Relaxed structures: Sc4SeTe5

Sheets with different numbers of (001) layers were taken from layered Sc4SeTe5, stacked as in the bulk. Indices refer to the conventional cell of the ordered crystal (Cm). Each sheet stands free in vacuum, and its atoms and in-plane lattice relaxed.

A sheet of Sc4SeTe5 (Cm), 1 layer, relaxed in rVV10:
10
Lattice="3.8923 0 0 -1.9461 7.437 0 0 0 20.4085" pbc="T T F"
Te 1.946 4.158 6.441
Se 1.946 0.612 7.182
Sc 0 2.675 8.028
Sc 1.946 6.414 8.083
Te 0 5.284 9.95
Te 1.946 2.224 10.39
Sc 0 1.077 12.199
Sc 1.946 4.701 12.335
Te 0 6.819 13.469
Te 0 3.222 13.937

A sheet of Sc4SeTe5 (Cm), 2 layers, relaxed in rVV10:
20
Lattice="3.8968 0 0 -1.9484 7.4456 0 0 0 30.5068" pbc="T T F"
Te 1.948 4.152 6.426
Se 1.948 0.598 7.168
Sc 0 2.665 8.006
Sc 1.948 6.409 8.068
Te 0 5.289 9.943
Te 1.948 2.233 10.362
Sc 0 1.042 12.137
Sc 1.948 4.684 12.334
Te 0 6.822 13.433
Te 0 3.17 13.903
Te 1.948 5.592 16.608
Se 1.948 2.005 17.281
Sc 0 4.066 18.136
Sc 0 0.406 18.24
Te 0 6.685 20.077
Te 1.948 3.617 20.497
Sc 0 2.477 22.311
Sc 1.948 6.109 22.451
Te 1.948 0.784 23.585
Te 0 4.625 24.046
